Relaxed structures: Ti4NbNi3Ge4

In Ti4NbNi3Ge4, one Ni atom in 6 (3-fold site) was replaced by Cu, Pd or Au. All runs used one cell of 24 atoms, in which the atoms and the lattice relaxed.

Ti4NbNi3Ge4 (Pm), relaxed in HSE06:
{"group": "Pm", "cell": {"a": 6.338, "b": 3.69, "c": 7.446, "beta": 90.93}, "sites": [["Ge", "1a", 0.2572, 0, 0.1523], ["Ge", "1a", 0.7587, 0, 0.3768], ["Ge", "1b", 0.2351, 0.5, 0.6047], ["Ge", "1b", 0.7519, 0.5, 0.8742], ["Nb", "1b", 0.352, 0.5, 0.9361], ["Ni", "1a", 0.1277, 0, 0.4389], ["Ni", "1a", 0.6486, 0, 0.064], ["Ni", "1b", 0.8586, 0.5, 0.5592], ["Ti", "1a", 0.0391, 0, 0.8068], ["Ti", "1a", 0.5304, 0, 0.67], ["Ti", "1b", 0.4757, 0.5, 0.3255], ["Ti", "1b", 0.9651, 0.5, 0.1914]]}

Cu substituting for Ni (3-fold site) in Ti4NbNi3Ge4 (Pm), 1 in 6, relaxed in r2SCAN:
24
Lattice="0 -7.2866 0 -6.4799 -3.6433 0.1102 0.1281 3.6433 -7.4702" pbc="T T T"
Ni -2.129 -3.643 -6.981
Cu -2.076 0 -6.986
Ge -4.846 -3.643 -6.274
Ge -4.84 0 -6.275
Ti -0.179 -1.829 -6.036
Ti -0.179 1.829 -6.036
Ti -3.373 -5.462 -4.98
Ti -3.373 -1.825 -4.98
Ge -1.518 -3.643 -4.636
Ge -1.498 0 -4.604
Ni -5.616 -7.287 -4.081
Ni -5.604 -3.643 -4.075
Ni -0.832 -5.458 -3.3
Ni -0.832 -1.829 -3.3
Ge -4.902 -5.467 -2.834
Ge -4.902 -1.82 -2.834
Ti -2.976 -7.287 -2.411
Ti -2.96 -3.643 -2.401
Ti -6.179 -7.287 -1.283
Ti -6.154 -3.643 -1.29
Ge -1.539 -5.493 -0.988
Ge -1.539 -1.794 -0.988
Nb -4.088 -9.099 -0.374
Nb -4.088 -5.474 -0.374

Cu substituting for Ni (3-fold site) in Ti4NbNi3Ge4 (Pm), 1 in 6, relaxed in PBEsol:
24
Lattice="0 -7.2451 0 -6.4231 -3.6225 0.1088 0.1259 3.6225 -7.4411" pbc="T T T"
Ni -2.132 -3.623 -6.952
Cu -2.069 0 -6.955
Ge -4.795 -3.623 -6.254
Ge -4.798 0 -6.252
Ti -0.173 -1.816 -6.011
Ti -0.173 1.816 -6.011
Ti -3.348 -5.433 -4.964
Ti -3.348 -1.812 -4.964
Ge -1.509 -3.623 -4.625
Ge -1.488 0 -4.589
Ni -5.562 -7.245 -4.065
Ni -5.549 -3.623 -4.064
Ni -0.832 -5.425 -3.285
Ni -0.832 -1.82 -3.285
Ge -4.855 -5.435 -2.823
Ge -4.855 -1.81 -2.823
Ti -2.944 -7.245 -2.401
Ti -2.926 -3.623 -2.393
Ti -6.121 -7.245 -1.276
Ti -6.1 -3.623 -1.279
Ge -1.522 -5.461 -0.979
Ge -1.522 -1.784 -0.979
Nb -4.056 -9.052 -0.378
Nb -4.056 -5.438 -0.378

Cu substituting for Ni (3-fold site) in Ti4NbNi3Ge4 (Pm), 1 in 6, relaxed in r2SCAN+rVV10:
24
Lattice="0 -7.2651 0 -6.4588 -3.6325 0.1109 0.1289 3.6325 -7.4525" pbc="T T T"
Ni -2.12 -3.633 -6.964
Cu -2.069 0 -6.968
Ge -4.829 -3.633 -6.257
Ge -4.823 0 -6.258
Ti -0.179 -1.823 -6.023
Ti -0.179 1.823 -6.023
Ti -3.362 -5.446 -4.967
Ti -3.362 -1.819 -4.967
Ge -1.513 -3.633 -4.626
Ge -1.493 0 -4.594
Ni -5.596 -7.265 -4.07
Ni -5.585 -3.633 -4.064
Ni -0.83 -5.441 -3.292
Ni -0.83 -1.824 -3.292
Ge -4.886 -5.451 -2.826
Ge -4.886 -1.814 -2.826
Ti -2.964 -7.265 -2.406
Ti -2.948 -3.633 -2.397
Ti -6.16 -7.265 -1.278
Ti -6.135 -3.633 -1.285
Ge -1.532 -5.476 -0.986
Ge -1.532 -1.789 -0.986
Nb -4.074 -9.072 -0.372
Nb -4.074 -5.458 -0.372

Cu substituting for Ni (3-fold site) in Ti4NbNi3Ge4 (Pm), 1 in 6, relaxed in HSE06:
24
Lattice="0 -7.2389 0 -6.4718 -3.6194 0.1077 0.125 3.6194 -7.4767" pbc="T T T"
Ni -2.105 -3.619 -6.976
Cu -2.087 0 -6.982
Ge -4.862 -3.619 -6.293
Ge -4.836 0 -6.304
Ti -0.181 -1.816 -6.022
Ti -0.181 1.816 -6.022
Ti -3.38 -5.416 -4.995
Ti -3.38 -1.823 -4.995
Ge -1.524 -3.619 -4.63
Ge -1.504 0 -4.6
Ni -5.606 -7.239 -4.108
Ni -5.594 -3.619 -4.083
Ni -0.825 -5.422 -3.288
Ni -0.825 -1.817 -3.288
Ge -4.885 -5.439 -2.845
Ge -4.885 -1.8 -2.845
Ti -2.956 -7.239 -2.414
Ti -2.955 -3.619 -2.406
Ti -6.177 -7.239 -1.282
Ti -6.139 -3.619 -1.316
Ge -1.544 -5.465 -0.978
Ge -1.544 -1.774 -0.978
Nb -4.093 -9.026 -0.39
Nb -4.093 -5.451 -0.39

Pd substituting for Ni (3-fold site) in Ti4NbNi3Ge4 (Pm), 1 in 6, relaxed in r2SCAN:
24
Lattice="0 -7.3881 0 -6.4199 -3.6941 0.0792 0.0902 3.6941 -7.4981" pbc="T T T"
Ni -2.177 -3.694 -6.994
Pd -2.128 0 -6.997
Ge -4.76 -3.694 -6.281
Ge -4.764 0 -6.341
Ti -0.169 -1.87 -6.046
Ti -0.169 1.87 -6.046
Ti -3.333 -5.551 -5.001
Ti -3.333 -1.837 -5.001
Ge -1.516 -3.694 -4.661
Ge -1.474 0 -4.578
Ni -5.559 -7.388 -4.145
Ni -5.546 -3.694 -4.111
Ni -0.85 -5.517 -3.317
Ni -0.85 -1.871 -3.317
Ge -4.88 -5.547 -2.89
Ge -4.88 -1.841 -2.89
Ti -2.997 -7.388 -2.433
Ti -2.972 -3.694 -2.437
Ti -6.159 -7.388 -1.347
Ti -6.109 -3.694 -1.349
Ge -1.55 -5.604 -1.001
Ge -1.55 -1.784 -1.001
Nb -4.115 -9.185 -0.422
Nb -4.115 -5.591 -0.422

Pd substituting for Ni (3-fold site) in Ti4NbNi3Ge4 (Pm), 1 in 6, relaxed in PBEsol:
24
Lattice="0 -7.3414 0 -6.3662 -3.6707 0.081 0.092 3.6707 -7.4694" pbc="T T T"
Ni -2.163 -3.671 -6.969
Pd -2.118 0 -6.975
Ge -4.725 -3.671 -6.258
Ge -4.728 0 -6.317
Ti -0.165 -1.856 -6.026
Ti -0.165 1.856 -6.026
Ti -3.314 -5.515 -4.986
Ti -3.314 -1.826 -4.986
Ge -1.506 -3.671 -4.648
Ge -1.466 0 -4.568
Ni -5.506 -7.341 -4.123
Ni -5.494 -3.671 -4.089
Ni -0.847 -5.482 -3.305
Ni -0.847 -1.859 -3.305
Ge -4.832 -5.513 -2.872
Ge -4.832 -1.828 -2.872
Ti -2.958 -7.341 -2.42
Ti -2.935 -3.671 -2.425
Ti -6.103 -7.341 -1.327
Ti -6.053 -3.671 -1.336
Ge -1.529 -5.568 -0.996
Ge -1.529 -1.773 -0.996
Nb -4.08 -9.127 -0.419
Nb -4.08 -5.555 -0.419

Pd substituting for Ni (3-fold site) in Ti4NbNi3Ge4 (Pm), 1 in 6, relaxed in r2SCAN+rVV10:
24
Lattice="0 -7.3682 0 -6.3982 -3.6841 0.0798 0.0908 3.6841 -7.4805" pbc="T T T"
Ni -2.169 -3.684 -6.977
Pd -2.121 0 -6.981
Ge -4.744 -3.684 -6.265
Ge -4.748 0 -6.323
Ti -0.168 -1.865 -6.033
Ti -0.168 1.865 -6.033
Ti -3.322 -5.536 -4.989
Ti -3.322 -1.832 -4.989
Ge -1.511 -3.684 -4.65
Ge -1.469 0 -4.567
Ni -5.539 -7.368 -4.133
Ni -5.526 -3.684 -4.1
Ni -0.848 -5.502 -3.309
Ni -0.848 -1.866 -3.309
Ge -4.863 -5.532 -2.882
Ge -4.863 -1.836 -2.882
Ti -2.985 -7.368 -2.429
Ti -2.959 -3.684 -2.431
Ti -6.139 -7.368 -1.342
Ti -6.089 -3.684 -1.344
Ge -1.543 -5.589 -0.999
Ge -1.543 -1.779 -0.999
Nb -4.101 -9.161 -0.42
Nb -4.101 -5.576 -0.42

Pd substituting for Ni (3-fold site) in Ti4NbNi3Ge4 (Pm), 1 in 6, relaxed in HSE06:
24
Lattice="0 -7.4471 0 -6.3419 -3.7236 0.0579 0.0645 3.7236 -7.475" pbc="T T T"
Ni -2.17 -3.724 -6.961
Pd -2.134 0 -6.985
Ge -4.658 -3.724 -6.253
Ge -4.689 0 -6.345
Ti -0.158 -1.877 -6.022
Ti -0.158 1.877 -6.022
Ti -3.286 -5.601 -5.003
Ti -3.286 -1.846 -5.003
Ge -1.506 -3.724 -4.638
Ge -1.461 0 -4.57
Ni -5.493 -7.447 -4.165
Ni -5.476 -3.724 -4.115
Ni -0.861 -5.565 -3.295
Ni -0.861 -1.883 -3.295
Ge -4.825 -5.597 -2.913
Ge -4.825 -1.85 -2.913
Ti -2.977 -7.447 -2.442
Ti -2.975 -3.724 -2.436
Ti -6.111 -7.447 -1.402
Ti -6.041 -3.724 -1.401
Ge -1.563 -5.655 -0.971
Ge -1.563 -1.793 -0.971
Nb -4.126 -9.245 -0.443
Nb -4.126 -5.649 -0.443

Au substituting for Ni (3-fold site) in Ti4NbNi3Ge4 (Pm), 1 in 6, relaxed in r2SCAN:
24
Lattice="0 -7.363 0 -6.4902 -3.6815 0.0952 0.1101 3.6815 -7.5038" pbc="T T T"
Ni -2.183 -3.681 -7.001
Au -2.063 0 -6.997
Ge -4.84 -3.681 -6.296
Ge -4.877 0 -6.337
Ti -0.165 -1.872 -6.037
Ti -0.165 1.872 -6.037
Ti -3.376 -5.538 -5.009
Ti -3.376 -1.825 -5.009
Ge -1.545 -3.681 -4.67
Ge -1.473 0 -4.511
Ni -5.626 -7.363 -4.119
Ni -5.603 -3.681 -4.105
Ni -0.833 -5.478 -3.325
Ni -0.833 -1.885 -3.325
Ge -4.923 -5.521 -2.874
Ge -4.923 -1.842 -2.874
Ti -3.052 -7.363 -2.425
Ti -2.986 -3.681 -2.431
Ti -6.204 -7.363 -1.324
Ti -6.151 -3.681 -1.307
Ge -1.55 -5.622 -1.04
Ge -1.55 -1.741 -1.04
Nb -4.132 -9.166 -0.406
Nb -4.132 -5.56 -0.406

Au substituting for Ni (3-fold site) in Ti4NbNi3Ge4 (Pm), 1 in 6, relaxed in PBEsol:
24
Lattice="0 -7.3236 0 -6.429 -3.6618 0.0945 0.1087 3.6618 -7.4758" pbc="T T T"
Ni -2.177 -3.662 -6.974
Au -2.061 0 -6.972
Ge -4.79 -3.662 -6.272
Ge -4.828 0 -6.318
Ti -0.16 -1.857 -6.014
Ti -0.16 1.857 -6.014
Ti -3.35 -5.51 -4.994
Ti -3.35 -1.813 -4.994
Ge -1.532 -3.662 -4.659
Ge -1.462 0 -4.499
Ni -5.566 -7.324 -4.106
Ni -5.542 -3.662 -4.088
Ni -0.834 -5.446 -3.31
Ni -0.834 -1.877 -3.31
Ge -4.872 -5.494 -2.862
Ge -4.872 -1.83 -2.862
Ti -3.013 -7.324 -2.413
Ti -2.95 -3.662 -2.422
Ti -6.146 -7.324 -1.308
Ti -6.09 -3.662 -1.304
Ge -1.53 -5.594 -1.03
Ge -1.53 -1.73 -1.03
Nb -4.099 -9.115 -0.41
Nb -4.099 -5.532 -0.41

Au substituting for Ni (3-fold site) in Ti4NbNi3Ge4 (Pm), 1 in 6, relaxed in r2SCAN+rVV10:
24
Lattice="0 -7.3419 0 -6.4674 -3.671 0.0958 0.1107 3.671 -7.4855" pbc="T T T"
Ni -2.174 -3.671 -6.983
Au -2.057 0 -6.979
Ge -4.822 -3.671 -6.278
Ge -4.858 0 -6.32
Ti -0.164 -1.866 -6.024
Ti -0.164 1.866 -6.024
Ti -3.364 -5.523 -4.996
Ti -3.364 -1.819 -4.996
Ge -1.539 -3.671 -4.659
Ge -1.467 0 -4.501
Ni -5.605 -7.342 -4.109
Ni -5.582 -3.671 -4.094
Ni -0.831 -5.462 -3.316
Ni -0.831 -1.88 -3.316
Ge -4.905 -5.506 -2.866
Ge -4.905 -1.836 -2.866
Ti -3.039 -7.342 -2.42
Ti -2.972 -3.671 -2.426
Ti -6.184 -7.342 -1.318
Ti -6.13 -3.671 -1.303
Ge -1.543 -5.606 -1.037
Ge -1.543 -1.736 -1.037
Nb -4.118 -9.14 -0.404
Nb -4.118 -5.544 -0.404

Au substituting for Ni (3-fold site) in Ti4NbNi3Ge4 (Pm), 1 in 6, relaxed in HSE06:
24
Lattice="0 -7.3237 0 -6.4737 -3.6619 0.0932 0.1076 3.6619 -7.5023" pbc="T T T"
Ni -2.168 -3.662 -6.983
Au -2.066 0 -6.992
Ge -4.875 0 -6.354
Ge -4.831 -3.662 -6.315
Ti -0.164 -1.864 -6.014
Ti -0.164 1.864 -6.014
Ti -3.374 -5.503 -5.017
Ti -3.374 -1.821 -5.017
Ge -1.545 -3.662 -4.653
Ge -1.476 0 -4.513
Ni -5.605 -7.324 -4.129
Ni -5.586 -3.662 -4.122
Ni -0.827 -5.453 -3.307
Ni -0.827 -1.87 -3.307
Ge -4.901 -5.489 -2.882
Ge -4.901 -1.835 -2.882
Ti -3.037 -7.324 -2.429
Ti -2.973 -3.662 -2.432
Ti -6.188 -7.324 -1.34
Ti -6.136 -3.662 -1.315
Ge -1.555 -5.596 -1.025
Ge -1.555 -1.727 -1.025
Nb -4.133 -9.121 -0.421
Nb -4.133 -5.526 -0.421
